Relaxed structures: MgHg2S3

Films of MgHg2S3 with (100) faces were cut to different thicknesses. Each has the bulk's composition, and bare surfaces. Indices refer to the conventional cell of the ordered crystal (Cmc21). On the hexagonal axes of the simpler crystal in which Mg and Hg aren't told apart, (100) is of the type {11-20}. The in-plane lattice was held at the bulk's, and all atoms relaxed.

MgHg2S3 (Cmc21), relaxed in HSE06:
{"group": "Cmc2_1", "cell": {"a": 12.365, "b": 7.141, "c": 6.739}, "sites": [["Hg", "8b", 0.165, 0.3296, 0.4986], ["Mg", "4a", 0, 0.1653, 0], ["S", "4a", 0, 0.1533, 0.3642], ["S", "8b", 0.1613, 0.3297, 0.8797]]}

The (100) surface of MgHg2S3 (Cmc21), 6.1 Å film, relaxed in HSE06:
12
Lattice="6.7388 0 0 0 7.1416 0 0 0 17.0592" pbc="T T F"
S 5.83 1.457 6.435
S 2.46 5.685 6.435
Hg 3.581 0.659 6.833
Hg 0.211 6.482 6.833
S 2.344 2.298 8.53
Mg 6.605 2.552 8.53
Mg 3.235 4.59 8.53
S 5.714 4.844 8.53
Hg 3.581 0.659 10.226
Hg 0.211 6.482 10.226
S 5.83 1.457 10.624
S 2.46 5.685 10.624

The (100) surface of MgHg2S3 (Cmc21), 6.1 Å film, relaxed in PBEsol:
12
Lattice="6.7048 0 0 0 7.0949 0 0 0 17.0592" pbc="T T F"
S 5.791 1.467 6.43
S 2.439 5.628 6.43
Hg 3.577 0.619 6.871
Hg 0.224 6.476 6.871
S 2.33 2.264 8.53
Mg 6.563 2.538 8.53
Mg 3.211 4.557 8.53
S 5.683 4.831 8.53
Hg 3.577 0.619 10.188
Hg 0.224 6.476 10.188
S 5.791 1.467 10.63
S 2.439 5.628 10.63

The (100) surface of MgHg2S3 (Cmc21), 6.1 Å film, relaxed in r2SCAN:
12
Lattice="6.7476 0 0 0 7.144 0 0 0 17.0592" pbc="T T F"
S 5.815 1.503 6.444
S 2.441 5.641 6.444
Hg 3.617 0.579 6.839
Hg 0.243 6.565 6.839
S 2.327 2.264 8.53
Mg 6.615 2.607 8.53
Mg 3.242 4.537 8.53
S 5.701 4.88 8.53
Hg 3.617 0.579 10.221
Hg 0.243 6.565 10.221
S 5.815 1.503 10.615
S 2.441 5.641 10.615

The (100) surface of MgHg2S3 (Cmc21), 12.3 Å film, relaxed in HSE06:
24
Lattice="6.7388 0 0 0 7.1416 0 0 0 23.2005" pbc="T T F"
S 5.92 1.39 6.411
S 2.551 5.752 6.411
Hg 3.641 0.726 6.911
Hg 0.272 6.415 6.911
S 2.408 2.4 8.48
Mg 6.678 2.462 8.475
Mg 3.309 4.68 8.475
S 5.778 4.742 8.48
S 5.855 1.239 10.467
S 2.486 5.903 10.467
Hg 3.266 1.223 10.597
Hg 6.635 5.919 10.597
Hg 6.635 2.348 12.603
Hg 3.266 4.794 12.603
S 2.486 2.332 12.733
S 5.855 4.81 12.733
Mg 3.309 1.109 14.726
S 5.778 1.171 14.721
S 2.408 5.971 14.721
Mg 6.678 6.033 14.726
Hg 0.272 2.844 16.29
Hg 3.641 4.297 16.29
S 2.551 2.181 16.79
S 5.92 4.961 16.79

The (100) surface of MgHg2S3 (Cmc21), 12.3 Å film, relaxed in PBEsol:
24
Lattice="6.7048 0 0 0 7.0949 0 0 0 23.2005" pbc="T T F"
S 5.89 1.393 6.431
S 2.538 5.702 6.431
Hg 3.639 0.696 6.969
Hg 0.286 6.399 6.969
S 2.397 2.375 8.494
Mg 6.641 2.441 8.507
Mg 3.288 4.654 8.507
S 5.75 4.72 8.494
S 5.813 1.225 10.489
S 2.461 5.87 10.489
Hg 3.249 1.211 10.598
Hg 6.601 5.884 10.598
Hg 6.601 2.336 12.603
Hg 3.249 4.759 12.603
S 2.461 2.322 12.712
S 5.813 4.772 12.712
Mg 3.288 1.106 14.693
S 5.75 1.172 14.706
S 2.397 5.922 14.706
Mg 6.641 5.989 14.693
Hg 0.286 2.851 16.231
Hg 3.639 4.244 16.231
S 2.538 2.155 16.77
S 5.89 4.94 16.77

The (100) surface of MgHg2S3 (Cmc21), 12.3 Å film, relaxed in r2SCAN:
24
Lattice="6.7476 0 0 0 7.144 0 0 0 23.2005" pbc="T T F"
S 5.919 1.438 6.421
S 2.545 5.706 6.421
Hg 3.68 0.651 6.913
Hg 0.306 6.493 6.913
S 2.403 2.381 8.464
Mg 6.69 2.495 8.496
Mg 3.317 4.649 8.496
S 5.777 4.763 8.464
S 5.856 1.252 10.461
S 2.482 5.892 10.461
Hg 3.257 1.22 10.593
Hg 6.631 5.924 10.593
Hg 6.631 2.352 12.608
Hg 3.257 4.792 12.608
S 2.482 2.32 12.74
S 5.856 4.824 12.74
Mg 3.317 1.077 14.704
S 5.777 1.191 14.737
S 2.403 5.953 14.737
Mg 6.69 6.067 14.704
Hg 0.306 2.921 16.287
Hg 3.68 4.223 16.287
S 2.545 2.134 16.779
S 5.919 5.01 16.779

The (100) surface of MgHg2S3 (Cmc21), 18.4 Å film, relaxed in HSE06:
36
Lattice="6.7388 0 0 0 7.1416 0 0 0 29.3418" pbc="T T F"
S 5.942 1.393 6.393
S 2.573 5.749 6.393
Hg 3.664 0.724 6.884
Hg 0.295 6.418 6.884
S 2.43 2.402 8.452
Mg 6.7 2.459 8.462
Mg 3.331 4.682 8.462
S 5.799 4.739 8.452
S 5.884 1.239 10.459
S 2.515 5.903 10.459
Hg 3.3 1.216 10.555
Hg 6.67 5.926 10.555
Hg 6.672 2.348 12.613
Hg 3.303 4.793 12.613
S 2.507 2.352 12.684
S 5.877 4.79 12.684
S 5.78 1.104 14.671
Mg 3.326 1.171 14.671
S 2.411 6.038 14.671
Mg 6.695 5.971 14.671
Hg 6.672 2.348 16.729
S 2.507 2.352 16.658
Hg 3.303 4.793 16.729
S 5.877 4.79 16.658
Hg 3.3 1.216 18.786
Hg 6.67 5.926 18.786
S 5.884 1.239 18.883
S 2.515 5.903 18.883
S 2.43 2.402 20.89
Mg 6.7 2.459 20.88
Mg 3.331 4.682 20.88
S 5.799 4.739 20.89
Hg 3.664 0.724 22.457
Hg 0.295 6.418 22.457
S 5.942 1.393 22.949
S 2.573 5.749 22.949

The (100) surface of MgHg2S3 (Cmc21), 18.4 Å film, relaxed in PBEsol:
36
Lattice="6.7048 0 0 0 7.0949 0 0 0 29.3418" pbc="T T F"
S 5.913 1.394 6.433
S 2.56 5.701 6.433
Hg 3.66 0.696 6.967
Hg 0.308 6.399 6.967
S 2.419 2.379 8.489
Mg 6.663 2.437 8.513
Mg 3.31 4.658 8.513
S 5.772 4.716 8.489
S 5.843 1.222 10.499
S 2.491 5.873 10.499
Hg 3.283 1.208 10.581
Hg 6.635 5.887 10.581
Hg 6.641 2.333 12.626
Hg 3.289 4.762 12.626
S 2.487 2.344 12.689
S 5.84 4.751 12.689
S 5.758 1.103 14.671
Mg 3.311 1.168 14.671
Mg 6.664 5.926 14.671
S 2.405 5.992 14.671
S 2.487 2.344 16.653
Hg 6.641 2.333 16.716
Hg 3.289 4.762 16.716
S 5.84 4.751 16.653
Hg 3.283 1.208 18.761
S 5.843 1.222 18.843
S 2.491 5.873 18.843
Hg 6.635 5.887 18.761
Mg 6.663 2.437 20.829
Mg 3.31 4.658 20.829
S 2.419 2.379 20.853
S 5.772 4.716 20.853
Hg 3.66 0.696 22.375
Hg 0.308 6.399 22.375
S 5.913 1.394 22.909
S 2.56 5.701 22.909

The (100) surface of MgHg2S3 (Cmc21), 18.4 Å film, relaxed in r2SCAN:
36
Lattice="6.7476 0 0 0 7.144 0 0 0 29.3418" pbc="T T F"
S 5.943 1.436 6.403
S 2.569 5.708 6.403
Hg 3.701 0.655 6.891
Hg 0.327 6.489 6.891
S 2.426 2.387 8.439
S 5.8 4.757 8.439
Mg 6.713 2.489 8.481
Mg 3.339 4.655 8.481
S 5.888 1.248 10.451
S 2.514 5.896 10.451
Hg 3.296 1.214 10.553
Hg 6.67 5.93 10.553
Hg 6.678 2.349 12.612
Hg 3.304 4.795 12.612
S 2.51 2.348 12.691
S 5.883 4.796 12.691
S 5.779 1.099 14.671
Mg 3.331 1.167 14.671
S 2.405 6.045 14.671
Mg 6.704 5.977 14.671
S 2.51 2.348 16.651
Hg 6.678 2.349 16.73
Hg 3.304 4.795 16.73
S 5.883 4.796 16.651
Hg 3.296 1.214 18.789
Hg 6.67 5.93 18.789
S 5.888 1.248 18.891
S 2.514 5.896 18.891
S 2.426 2.387 20.903
Mg 6.713 2.489 20.861
Mg 3.339 4.655 20.861
S 5.8 4.757 20.903
Hg 3.701 0.655 22.45
Hg 0.327 6.489 22.45
S 5.943 1.436 22.939
S 2.569 5.708 22.939
